Relaxed structures: CoNiF4

Biaxial strain was applied to CoNiF4 in the (001) plane. Positive strain is tensile. Indices refer to the conventional cell of the ordered crystal (Cmmm). On the tetragonal axes of the simpler crystal in which Co and Ni aren't told apart, (001) is of the type {001}. The atoms and the rest of the lattice relaxed, so that the only stress is the imposed one.

CoNiF4 (Cmmm), +1.2% biaxial strain in the (001) plane, spin-polarized, relaxed in PBE:
{"group": "Cmmm", "cell": {"a": 6.768, "b": 6.773, "c": 3.117}, "sites": [["Co", "2c", 0, 0.5, 0.5], ["F", "4h", 0.1959, 0, 0.5], ["F", "4i", 0, 0.3015, 0], ["Ni", "2a", 0, 0, 0]]}

CoNiF4 (Cmmm), +2.4% biaxial strain in the (001) plane, spin-polarized, relaxed in PBE:
{"group": "Cmmm", "cell": {"a": 6.848, "b": 6.853, "c": 3.086}, "sites": [["Co", "2c", 0, 0.5, 0.5], ["F", "4h", 0.1959, 0, 0.5], ["F", "4i", 0, 0.3014, 0], ["Ni", "2a", 0, 0, 0]]}

CoNiF4 (Cmmm), +3.6% biaxial strain in the (001) plane, spin-polarized, relaxed in PBE:
{"group": "Cmmm", "cell": {"a": 6.928, "b": 6.934, "c": 3.057}, "sites": [["Co", "2c", 0, 0.5, 0.5], ["F", "4h", 0.1955, 0, 0.5], ["F", "4i", 0, 0.3015, 0], ["Ni", "2a", 0, 0, 0]]}

CoNiF4 (Cmmm), +3.6% biaxial strain in the (001) plane, other dimensions held, spin-polarized, relaxed in PBE:
{"group": "Cmmm", "cell": {"a": 6.928, "b": 6.934, "c": 3.149}, "sites": [["Co", "2c", 0, 0.5, 0.5], ["F", "4h", 0.193, 0, 0.5], ["F", "4i", 0, 0.3042, 0], ["Ni", "2a", 0, 0, 0]]}
